Relaxed structures from a DFT study of Cu on C's site in C (Fd-3m)

They can include metastable forms, forms that only their symmetry keeps from distorting, and reference structures, such as a clean host or a free molecule. Many lattices were held, and may come from another functional.

A supercell with the defect (63 C and 1 Cu atoms, charge -1, net moment 2 μB), relaxed in r2SCAN:
64
Lattice="0 0 7.1222 0 -7.1222 0 7.1222 0 0" pbc="T T T"
Cu 0.447 -6.677 0.445
C 4.007 -6.677 0.445
C 2.248 -4.876 0.426
C 0.446 -3.116 0.445
C 4.007 -3.116 0.445
C 5.767 -1.356 0.426
C 5.767 -4.876 0.464
C 2.248 -1.356 0.464
C 3.117 -5.789 1.333
C 1.334 -4.006 1.333
C 4.879 -3.987 1.331
C 3.136 -2.245 1.331
C 6.681 -2.225 1.333
C 4.898 -0.442 1.333
C 6.543 -5.652 1.471
C 1.472 -0.58 1.471
C 2.248 -6.696 2.247
C 5.767 -6.658 2.247
C 0.427 -4.876 2.246
C 4.002 -4.897 2.225
C 2.227 -3.122 2.225
C 5.788 -3.11 2.225
C 0.465 -1.356 2.247
C 4.013 -1.335 2.225
C 1.334 -5.79 3.116
C 4.879 -5.791 3.135
C 3.114 -4.009 3.113
C 6.682 -3.987 3.135
C 1.332 -2.245 3.135
C 4.901 -2.223 3.113
C 3.136 -0.441 3.135
C 6.681 -0.442 3.116
C 0.446 -6.677 4.006
C 4.007 -6.677 4.006
C 2.227 -4.897 4
C 5.788 -4.897 4.012
C 0.446 -3.116 4.006
C 4.007 -3.116 4.006
C 2.227 -1.335 4.012
C 5.788 -1.335 4
C 3.136 -5.791 4.878
C 6.681 -5.789 4.897
C 1.332 -3.987 4.878
C 4.901 -4.009 4.899
C 3.114 -2.223 4.899
C 6.682 -2.244 4.878
C 1.334 -0.442 4.897
C 4.879 -0.441 4.878
C 2.248 -6.658 5.766
C 5.767 -6.696 5.766
C 0.465 -4.876 5.766
C 4.013 -4.897 5.787
C 2.227 -3.11 5.787
C 5.788 -3.122 5.787
C 0.427 -1.356 5.766
C 4.002 -1.335 5.787
C 1.472 -5.651 6.542
C 6.543 -0.58 6.542
C 4.898 -5.789 6.68
C 3.136 -3.987 6.681
C 6.681 -4.006 6.68
C 1.334 -2.225 6.68
C 4.879 -2.245 6.681
C 3.117 -0.442 6.68

A supercell with the defect (215 C and 1 Cu atoms, charge -1, net moment 2 μB), relaxed in r2SCAN:
216
Lattice="0 0 10.6834 0 -10.6834 0 10.6834 0 0" pbc="T T T"
C 4.011 -10.24 0.442
C 7.564 -10.239 0.448
C 5.787 -8.457 0.445
C 2.255 -8.444 0.418
C 0.445 -6.682 0.446
C 4.019 -6.665 0.441
C 2.226 -4.898 0.444
C 5.786 -4.895 0.446
C 9.348 -4.898 0.446
C 0.446 -3.117 0.444
C 4.018 -3.128 0.446
C 7.557 -3.127 0.444
C 9.33 -1.352 0.433
C 5.787 -1.338 0.445
Cu 0.437 -10.158 0.453
C 9.313 -8.436 0.479
C 7.551 -6.662 0.451
C 2.25 -1.357 0.456
C 3.121 -9.351 1.329
C 6.672 -9.346 1.339
C 1.327 -7.575 1.331
C 4.897 -7.565 1.335
C 8.425 -7.539 1.338
C 3.116 -5.788 1.334
C 6.669 -5.779 1.336
C 10.236 -5.787 1.338
C 1.336 -4.009 1.336
C 4.9 -4.012 1.335
C 8.456 -4.007 1.337
C 3.14 -2.249 1.332
C 6.674 -2.228 1.337
C 10.24 -2.227 1.334
C 4.899 -0.447 1.336
C 8.45 -0.44 1.342
C 1.458 -0.571 1.447
C 10.064 -9.225 1.51
C 2.244 -10.252 2.243
C 5.785 -10.239 2.227
C 4.005 -8.46 2.223
C 7.551 -8.452 2.237
C 2.221 -6.683 2.222
C 5.783 -6.674 2.228
C 9.34 -6.667 2.233
C 0.444 -4.898 2.226
C 4.006 -4.899 2.226
C 7.564 -4.894 2.228
C 2.229 -3.124 2.228
C 5.787 -3.118 2.227
C 9.349 -3.115 2.225
C 0.457 -1.352 2.244
C 4.014 -1.34 2.228
C 7.564 -1.335 2.227
C 9.297 -10.213 2.277
C 0.412 -8.436 2.261
C 1.327 -9.349 3.12
C 4.896 -9.348 3.118
C 3.112 -7.57 3.113
C 6.669 -7.564 3.121
C 10.236 -7.539 3.148
C 1.333 -5.787 3.117
C 4.894 -5.787 3.116
C 8.454 -5.781 3.12
C 3.117 -4.01 3.117
C 6.676 -4.005 3.117
C 10.237 -4.007 3.118
C 1.333 -2.247 3.137
C 4.899 -2.229 3.118
C 8.457 -2.224 3.116
C 3.137 -0.445 3.136
C 6.671 -0.445 3.122
C 10.231 -0.44 3.124
C 8.414 -9.351 3.16
C 0.442 -10.239 4.009
C 4.016 -10.24 4.016
C 7.544 -10.235 4.03
C 2.222 -8.46 4.005
C 5.782 -8.456 4.009
C 9.337 -8.452 4.023
C 0.44 -6.662 4.022
C 4.004 -6.678 4.004
C 7.564 -6.675 4.009
C 2.226 -4.899 4.006
C 5.786 -4.897 4.007
C 9.346 -4.894 4.009
C 0.446 -3.127 4.016
C 4.006 -3.118 4.006
C 7.567 -3.115 4.007
C 2.229 -1.34 4.013
C 5.786 -1.338 4.008
C 9.347 -1.335 4.009
C 3.117 -9.348 4.896
C 6.666 -9.349 4.907
C 10.235 -9.346 4.901
C 1.334 -7.564 4.898
C 4.894 -7.566 4.895
C 8.453 -7.564 4.905
C 3.116 -5.787 4.894
C 6.676 -5.786 4.898
C 10.238 -5.779 4.905
C 1.335 -4.011 4.9
C 4.896 -4.007 4.897
C 8.456 -4.005 4.897
C 3.118 -2.229 4.898
C 6.677 -2.226 4.897
C 10.237 -2.228 4.899
C 1.335 -0.446 4.898
C 4.901 -0.446 4.901
C 8.452 -0.445 4.902
C 2.227 -10.239 5.784
C 5.786 -10.237 5.787
C 9.346 -10.239 5.789
C 0.445 -8.457 5.787
C 4.009 -8.456 5.783
C 7.564 -8.456 5.791
C 2.227 -6.675 5.784
C 5.787 -6.677 5.787
C 9.346 -6.674 5.791
C 0.445 -4.895 5.787
C 4.007 -4.897 5.786
C 7.567 -4.897 5.788
C 2.227 -3.119 5.786
C 5.787 -3.117 5.787
C 9.347 -3.118 5.787
C 0.445 -1.338 5.786
C 4.008 -1.338 5.786
C 7.566 -1.338 5.787
C 1.338 -9.347 6.672
C 4.906 -9.349 6.667
C 8.456 -9.348 6.677
C 3.12 -7.564 6.67
C 6.678 -7.566 6.679
C 10.239 -7.565 6.676
C 1.336 -5.78 6.671
C 4.898 -5.786 6.676
C 8.458 -5.787 6.68
C 3.117 -4.006 6.676
C 6.677 -4.007 6.677
C 10.239 -4.012 6.673
C 1.337 -2.23 6.673
C 4.897 -2.227 6.677
C 8.456 -2.229 6.675
C 3.121 -0.446 6.671
C 6.673 -0.446 6.673
C 10.238 -0.447 6.675
C 4.029 -10.236 7.545
C 0.449 -10.24 7.563
C 7.558 -10.24 7.558
C 2.236 -8.454 7.552
C 5.791 -8.456 7.565
C 9.351 -8.46 7.568
C 0.449 -6.665 7.554
C 4.009 -6.676 7.565
C 7.57 -6.678 7.57
C 2.228 -4.895 7.565
C 5.788 -4.897 7.567
C 9.348 -4.899 7.568
C 0.444 -3.128 7.555
C 4.007 -3.116 7.567
C 7.568 -3.118 7.567
C 2.227 -1.336 7.563
C 5.788 -1.338 7.565
C 9.346 -1.34 7.56
C 3.158 -9.353 8.415
C 1.338 -7.544 8.43
C 10.242 -2.249 8.434
C 1.342 -0.444 8.447
C 8.437 -0.445 8.437
C 10.244 -9.351 8.453
C 6.677 -9.348 8.456
C 4.904 -7.564 8.454
C 8.461 -7.57 8.462
C 3.119 -5.783 8.454
C 6.679 -5.787 8.458
C 10.239 -5.788 8.457
C 1.336 -4.009 8.455
C 4.897 -4.006 8.457
C 8.457 -4.01 8.457
C 3.117 -2.225 8.457
C 6.675 -2.229 8.456
C 4.903 -0.446 8.452
C 9.331 -10.252 9.329
C 2.277 -10.221 9.297
C 5.789 -10.239 9.346
C 4.021 -8.454 9.338
C 0.472 -8.444 9.319
C 2.232 -6.67 9.342
C 5.79 -6.675 9.346
C 0.446 -4.898 9.348
C 4.009 -4.895 9.346
C 7.568 -4.899 9.348
C 2.226 -3.117 9.348
C 5.788 -3.119 9.346
C 9.346 -3.124 9.344
C 0.435 -1.357 9.323
C 4.011 -1.336 9.346
C 7.561 -1.34 9.345
C 7.568 -8.46 9.352
C 9.352 -6.683 9.353
C 1.504 -9.243 10.069
C 10.126 -0.571 10.115
C 4.901 -9.347 10.235
C 8.453 -9.349 10.246
C 6.675 -7.564 10.24
C 10.243 -7.575 10.247
C 3.144 -7.544 10.236
C 1.337 -5.788 10.237
C 4.903 -5.78 10.238
C 8.456 -5.787 10.241
C 3.118 -4.009 10.237
C 6.674 -4.011 10.239
C 10.238 -4.009 10.238
C 1.335 -2.229 10.238
C 4.9 -2.23 10.237
C 8.437 -2.247 10.24
C 3.127 -0.444 10.231
C 6.676 -0.446 10.238

A supercell with the defect (63 C and 1 Cu atoms, charge -1, net moment 2 μB), relaxed in HSE06:
64
Lattice="0 0 7.0868 0 -7.0868 0 7.0868 0 0" pbc="T T T"
C 3.99 -6.646 0.441
C 2.233 -4.862 0.429
C 0.445 -3.104 0.441
C 3.985 -3.099 0.447
C 5.747 -1.347 0.429
Cu 0.41 -6.611 0.476
C 5.727 -4.841 0.475
C 2.244 -1.358 0.451
C 3.101 -5.76 1.327
C 1.32 -3.989 1.33
C 4.846 -3.96 1.325
C 3.119 -2.233 1.322
C 6.646 -2.215 1.327
C 4.875 -0.434 1.33
C 1.468 -0.582 1.432
C 6.482 -5.596 1.491
C 2.233 -6.658 2.225
C 5.727 -6.611 2.246
C 3.979 -4.871 2.216
C 0.411 -4.841 2.246
C 2.215 -3.107 2.211
C 5.757 -3.093 2.216
C 0.457 -1.347 2.225
C 3.993 -1.329 2.211
C 1.32 -5.757 3.098
C 4.846 -5.761 3.127
C 3.096 -3.988 3.099
C 6.647 -3.96 3.127
C 1.326 -2.23 3.115
C 4.874 -2.21 3.099
C 3.116 -0.44 3.115
C 6.643 -0.434 3.098
C 0.445 -6.646 3.983
C 3.985 -6.64 3.988
C 2.215 -4.876 3.979
C 5.757 -4.871 3.993
C 0.439 -3.099 3.988
C 3.988 -3.102 3.985
C 2.217 -1.331 3.986
C 5.762 -1.329 3.979
C 3.119 -5.765 4.854
C 6.646 -5.76 4.872
C 1.326 -3.972 4.857
C 4.874 -3.988 4.877
C 3.099 -2.214 4.873
C 6.651 -2.233 4.854
C 1.329 -0.443 4.867
C 4.858 -0.44 4.857
C 5.747 -6.658 5.74
C 2.244 -6.635 5.728
C 0.457 -4.862 5.74
C 0.435 -1.358 5.728
C 3.993 -4.876 5.758
C 2.217 -3.101 5.756
C 5.762 -3.107 5.758
C 3.987 -1.331 5.756
C 1.468 -5.654 6.504
C 6.54 -0.583 6.504
C 3.116 -3.972 6.647
C 1.329 -2.219 6.643
C 4.858 -2.23 6.647
C 3.105 -0.443 6.643
C 4.875 -5.757 6.652
C 6.643 -3.989 6.652

A supercell with the defect (63 C and 1 Cu atoms, charge -1, net moment 2 μB), relaxed in PBEsol:
64
Lattice="0 0 7.1099 0 -7.1099 0 7.1099 0 0" pbc="T T T"
C 4.003 -6.667 0.442
C 2.239 -4.878 0.431
C 0.446 -3.114 0.442
C 3.998 -3.109 0.449
C 5.767 -1.351 0.431
Cu 0.412 -6.634 0.476
C 5.747 -4.858 0.476
C 2.25 -1.361 0.453
C 3.111 -5.779 1.331
C 1.325 -4.002 1.335
C 4.862 -3.974 1.33
C 3.129 -2.24 1.327
C 6.668 -2.222 1.331
C 4.89 -0.436 1.335
C 1.472 -0.584 1.438
C 6.507 -5.618 1.492
C 2.239 -6.679 2.232
C 3.992 -4.887 2.223
C 2.222 -3.118 2.218
C 5.776 -3.104 2.223
C 0.458 -1.351 2.232
C 4.006 -1.333 2.218
C 5.747 -6.634 2.252
C 0.413 -4.858 2.252
C 1.325 -5.775 3.108
C 4.862 -5.78 3.136
C 3.106 -4.001 3.109
C 6.669 -3.974 3.136
C 1.33 -2.238 3.126
C 4.89 -2.217 3.109
C 3.126 -0.442 3.126
C 6.664 -0.436 3.108
C 0.446 -6.667 3.996
C 3.998 -6.66 4.001
C 2.222 -4.892 3.992
C 5.776 -4.887 4.006
C 0.439 -3.109 4.001
C 4.001 -3.112 3.998
C 2.224 -1.335 3.999
C 5.78 -1.333 3.992
C 3.129 -5.783 4.869
C 6.668 -5.779 4.888
C 1.33 -3.984 4.872
C 4.89 -4.001 4.893
C 3.11 -2.221 4.889
C 6.672 -2.24 4.869
C 1.333 -0.444 4.884
C 4.873 -0.442 4.872
C 2.25 -6.657 5.749
C 0.435 -1.361 5.749
C 5.767 -6.679 5.759
C 0.458 -4.878 5.759
C 4.006 -4.892 5.777
C 2.224 -3.111 5.775
C 5.78 -3.118 5.777
C 3.999 -1.335 5.775
C 1.472 -5.672 6.526
C 6.561 -0.584 6.526
C 4.89 -5.775 6.674
C 3.126 -3.984 6.668
C 6.664 -4.002 6.674
C 1.333 -2.226 6.666
C 4.873 -2.238 6.668
C 3.115 -0.444 6.666
